Relaxed structures: MgZn2

Films of MgZn2 with (001) faces were cut to different thicknesses. Each has the bulk's composition, and bare surfaces. Indices refer to the conventional cell of the ordered crystal (C2/c). On the hexagonal axes of the simpler crystal in which Mg and Zn aren't told apart, (001) is of the type {0001}. The in-plane lattice was held at the bulk's, and all atoms relaxed.

The (001) surface of MgZn2 (C2/c), 9.6 Å film, relaxed in r2SCAN (VASP):
12
Lattice="4.7424 0 0 -2.3712 4.2382 0 0 0 20.4141" pbc="T T F"
Mg -0.358 0.952 6.403
Zn -0.358 3.811 6.708
Zn 2.06 2.386 6.765
Zn 2.794 0.959 9.049
Mg 0.414 2.366 9.001
Zn -1.977 3.821 9.018
Zn -0.423 1.036 11.365
Zn 1.977 2.412 11.396
Mg -0.414 3.867 11.413
Zn -2.06 3.847 13.649
Zn 0.358 2.422 13.706
Mg 2.73 1.042 14.011

The (001) surface of MgZn2 (C2/c), 9.6 Å film, relaxed in PBEsol (GPAW):
12
Lattice="4.7379 0 0 -2.369 4.2188 0 0 0 20.4141" pbc="T T F"
Mg -0.35 0.963 6.384
Zn -0.355 3.812 6.748
Zn 2.07 2.388 6.787
Zn 2.799 0.952 9.039
Mg 0.416 2.345 9.009
Zn -1.978 3.795 9.024
Zn -0.431 1.034 11.376
Zn 1.978 2.41 11.39
Mg -0.416 3.86 11.405
Zn -2.07 3.816 13.627
Zn 0.355 2.392 13.666
Mg 2.719 1.023 14.03
